Relaxed structures: Ni3Fe

Films of Ni3Fe with (100) faces were cut to different thicknesses. Each has the bulk's composition, and bare surfaces. The in-plane lattice was held at the bulk's, and all atoms relaxed.

The (100) surface of Ni3Fe (I4/mmm), 3.5 Å film, spin-polarized, relaxed in LDA (SIESTA):
8
Lattice="6.8898 0 0 0 3.4452 0 0 0 14.7701" pbc="T T F"
Ni 1.698 0 6.579
Ni 5.192 0 6.579
Ni 0 1.723 6.618
Fe 3.445 1.723 6.581
Fe 0 0 8.189
Ni 3.445 0 8.152
Ni 1.747 1.723 8.191
Ni 5.143 1.723 8.191

The (100) surface of Ni3Fe (I4/mmm), 5.3 Å film, spin-polarized, relaxed in LDA (SIESTA):
12
Lattice="6.8898 0 0 0 3.4452 0 0 0 16.5401" pbc="T T F"
Ni 1.722 0 6.615
Ni 5.168 0 6.615
Ni 0 1.723 6.605
Fe 3.445 1.723 6.56
Fe 0 0 8.27
Ni 3.445 0 8.27
Ni 1.755 1.723 8.27
Ni 5.134 1.723 8.27
Ni 1.722 0 9.925
Ni 5.168 0 9.925
Ni 0 1.723 9.935
Fe 3.445 1.723 9.98

The (100) surface of Ni3Fe (I4/mmm), 7.1 Å film, spin-polarized, relaxed in LDA (SIESTA):
16
Lattice="6.8898 0 0 0 3.4452 0 0 0 18.3102" pbc="T T F"
Ni 1.724 0 6.64
Ni 5.166 0 6.64
Ni 0 1.723 6.627
Fe 3.445 1.723 6.619
Fe 0 0 8.263
Ni 3.445 0 8.27
Ni 1.739 1.723 8.294
Ni 5.151 1.723 8.294
Ni 1.706 0 10.016
Ni 5.184 0 10.016
Ni 0 1.723 10.04
Fe 3.445 1.723 10.047
Fe 0 0 11.691
Ni 3.445 0 11.683
Ni 1.721 1.723 11.67
Ni 5.169 1.723 11.67
